Relaxed structures: ScMn2Al5

Films of ScMn2Al5 with (100) faces were cut to different thicknesses. Each has the bulk's composition, and bare surfaces. Indices refer to the conventional cell of the ordered crystal (I4/mmm). On the tetragonal axes of the simpler crystal in which Al and Sc aren't told apart, (100) is of the type {110}. The in-plane lattice was held at the bulk's, and all atoms relaxed.

The (100) surface of ScMn2Al5 (I4/mmm), 3.9 Å film, spin-polarized, relaxed in r2SCAN:
16
Lattice="15.6163 0 0 0 3.9833 0 0 0 14.9604" pbc="T T F"
Sc 7.808 1.992 5.957
Al 5.695 0 6.35
Al 9.922 0 6.35
Mn 3.862 1.992 6.484
Mn 11.754 1.992 6.484
Al 1.937 0 6.703
Al 13.679 0 6.703
Al 0 1.992 6.832
Al 7.808 0 8.128
Al 5.871 1.992 8.258
Al 9.745 1.992 8.258
Mn 3.946 0 8.476
Mn 11.67 0 8.476
Al 2.113 1.992 8.611
Al 13.503 1.992 8.611
Sc 0 0 9.004

The (100) surface of ScMn2Al5 (I4/mmm), 3.9 Å film, spin-polarized, relaxed in PBEsol:
16
Lattice="15.4519 0 0 0 3.9207 0 0 0 14.9604" pbc="T T F"
Sc 7.726 1.96 5.981
Al 5.537 0 6.331
Al 9.915 0 6.331
Mn 3.845 1.96 6.601
Mn 11.607 1.96 6.601
Al 2.011 0 6.661
Al 13.441 0 6.661
Al 0 1.96 6.844
Al 7.726 0 8.116
Al 5.715 1.96 8.3
Al 9.737 1.96 8.3
Mn 3.881 0 8.359
Mn 11.571 0 8.359
Al 2.189 1.96 8.63
Al 13.262 1.96 8.63
Sc 0 0 8.98

The (100) surface of ScMn2Al5 (I4/mmm), 5.9 Å film, spin-polarized, relaxed in r2SCAN:
24
Lattice="15.6163 0 0 0 3.9833 0 0 0 16.9208" pbc="T T F"
Al 2.069 0 6.401
Al 13.547 0 6.401
Al 0 1.992 6.408
Sc 7.808 1.992 6.359
Mn 3.923 1.992 6.463
Mn 11.694 1.992 6.463
Al 5.663 0 6.564
Al 9.953 0 6.564
Sc 0 0 8.46
Mn 3.707 0 8.46
Al 7.808 0 8.46
Mn 11.909 0 8.46
Al 2.055 1.992 8.46
Al 5.667 1.992 8.46
Al 9.949 1.992 8.46
Al 13.561 1.992 8.46
Al 5.663 0 10.357
Al 9.953 0 10.357
Al 2.069 0 10.52
Al 13.547 0 10.52
Al 0 1.992 10.513
Mn 3.923 1.992 10.458
Mn 11.694 1.992 10.458
Sc 7.808 1.992 10.562

The (100) surface of ScMn2Al5 (I4/mmm), 5.9 Å film, spin-polarized, relaxed in PBEsol:
24
Lattice="15.4519 0 0 0 3.9207 0 0 0 16.9208" pbc="T T F"
Al 2.155 0 6.4
Al 13.297 0 6.4
Al 0 1.96 6.38
Sc 7.726 1.96 6.384
Al 5.525 0 6.535
Al 9.927 0 6.535
Mn 3.889 1.96 6.621
Mn 11.563 1.96 6.621
Sc 0 0 8.46
Mn 3.68 0 8.46
Al 7.726 0 8.46
Mn 11.772 0 8.46
Al 2.084 1.96 8.46
Al 5.594 1.96 8.46
Al 9.858 1.96 8.46
Al 13.368 1.96 8.46
Mn 3.889 1.96 10.299
Mn 11.563 1.96 10.299
Al 5.525 0 10.386
Al 9.927 0 10.386
Al 2.155 0 10.521
Al 13.297 0 10.521
Al 0 1.96 10.541
Sc 7.726 1.96 10.537

The (100) surface of ScMn2Al5 (I4/mmm), 7.8 Å film, spin-polarized, relaxed in r2SCAN:
32
Lattice="15.6163 0 0 0 3.9833 0 0 0 18.8812" pbc="T T F"
Sc 7.808 1.992 6.255
Mn 3.861 1.992 6.427
Mn 11.755 1.992 6.427
Al 2.01 0 6.452
Al 5.634 0 6.45
Al 9.983 0 6.45
Al 13.606 0 6.452
Al 0 1.992 6.493
Al 7.808 0 8.29
Mn 3.726 0 8.44
Mn 11.89 0 8.44
Al 5.652 1.992 8.351
Al 9.965 1.992 8.351
Al 2.089 1.992 8.527
Al 13.527 1.992 8.527
Sc 0 0 8.578
Sc 7.808 1.992 10.304
Al 5.719 0 10.354
Al 9.897 0 10.354
Mn 4.082 1.992 10.441
Mn 11.535 1.992 10.441
Al 2.156 0 10.531
Al 13.46 0 10.531
Al 0 1.992 10.591
Al 7.808 0 12.388
Al 2.174 1.992 12.431
Al 5.798 1.992 12.429
Al 9.818 1.992 12.429
Al 13.442 1.992 12.431
Mn 3.947 0 12.454
Mn 11.67 0 12.454
Sc 0 0 12.626

The (100) surface of ScMn2Al5 (I4/mmm), 7.8 Å film, spin-polarized, relaxed in PBEsol:
32
Lattice="15.4519 0 0 0 3.9207 0 0 0 18.8812" pbc="T T F"
Sc 7.726 1.96 6.293
Al 2.09 0 6.465
Al 5.475 0 6.45
Al 9.977 0 6.45
Al 13.362 0 6.465
Al 0 1.96 6.499
Mn 3.819 1.96 6.596
Mn 11.633 1.96 6.596
Al 7.726 0 8.291
Al 5.561 1.96 8.381
Al 9.891 1.96 8.381
Mn 3.705 0 8.475
Mn 11.747 0 8.475
Al 2.117 1.96 8.539
Al 13.335 1.96 8.539
Sc 0 0 8.583
Al 5.609 0 10.343
Al 9.843 0 10.343
Sc 7.726 1.96 10.298
Mn 4.021 1.96 10.406
Mn 11.431 1.96 10.406
Al 2.165 0 10.5
Al 13.287 0 10.5
Al 0 1.96 10.59
Mn 3.907 0 12.285
Mn 11.545 0 12.285
Al 7.726 0 12.382
Al 2.251 1.96 12.431
Al 5.636 1.96 12.416
Al 9.816 1.96 12.416
Al 13.201 1.96 12.431
Sc 0 0 12.588

The (100) surface of ScMn2Al5 (I4/mmm), 9.8 Å film, spin-polarized, relaxed in r2SCAN:
40
Lattice="15.6163 0 0 0 3.9833 0 0 0 20.8416" pbc="T T F"
Sc 7.808 1.992 6.291
Al 2.065 0 6.395
Al 13.551 0 6.395
Al 0 1.992 6.406
Mn 3.934 1.992 6.415
Mn 11.682 1.992 6.415
Al 5.684 0 6.477
Al 9.932 0 6.477
Mn 3.76 0 8.41
Al 7.808 0 8.364
Mn 11.856 0 8.41
Al 2.108 1.992 8.44
Al 5.679 1.992 8.395
Al 9.937 1.992 8.395
Al 13.508 1.992 8.44
Sc 0 0 8.467
Al 2.157 0 10.421
Al 5.672 0 10.421
Al 9.944 0 10.421
Al 13.459 0 10.421
Al 0 1.992 10.421
Mn 4.041 1.992 10.421
Sc 7.808 1.992 10.421
Mn 11.575 1.992 10.421
Sc 0 0 12.375
Mn 3.76 0 12.432
Mn 11.856 0 12.432
Al 2.108 1.992 12.402
Al 5.679 1.992 12.447
Al 9.937 1.992 12.447
Al 13.508 1.992 12.402
Al 7.808 0 12.478
Al 2.065 0 14.447
Al 5.684 0 14.365
Al 9.932 0 14.365
Al 13.551 0 14.447
Al 0 1.992 14.435
Mn 3.934 1.992 14.426
Mn 11.682 1.992 14.426
Sc 7.808 1.992 14.55

The (100) surface of ScMn2Al5 (I4/mmm), 9.8 Å film, spin-polarized, relaxed in PBEsol:
40
Lattice="15.4519 0 0 0 3.9207 0 0 0 20.8416" pbc="T T F"
Al 2.157 0 6.416
Al 13.295 0 6.416
Al 0 1.96 6.413
Sc 7.726 1.96 6.364
Al 5.521 0 6.498
Al 9.931 0 6.498
Mn 3.882 1.96 6.597
Mn 11.57 1.96 6.597
Al 7.726 0 8.385
Al 5.57 1.96 8.441
Al 9.882 1.96 8.441
Sc 0 0 8.468
Mn 3.739 0 8.467
Mn 11.713 0 8.467
Al 2.14 1.96 8.475
Al 13.312 1.96 8.475
Al 2.168 0 10.421
Al 5.547 0 10.421
Al 9.905 0 10.421
Al 13.284 0 10.421
Al 0 1.96 10.421
Mn 3.978 1.96 10.421
Sc 7.726 1.96 10.421
Mn 11.474 1.96 10.421
Sc 0 0 12.374
Mn 3.739 0 12.375
Mn 11.713 0 12.375
Al 2.14 1.96 12.366
Al 5.57 1.96 12.401
Al 9.882 1.96 12.401
Al 13.312 1.96 12.366
Al 7.726 0 12.457
Mn 3.882 1.96 14.244
Mn 11.57 1.96 14.244
Al 5.521 0 14.344
Al 9.931 0 14.344
Al 2.157 0 14.426
Al 13.295 0 14.426
Al 0 1.96 14.429
Sc 7.726 1.96 14.478
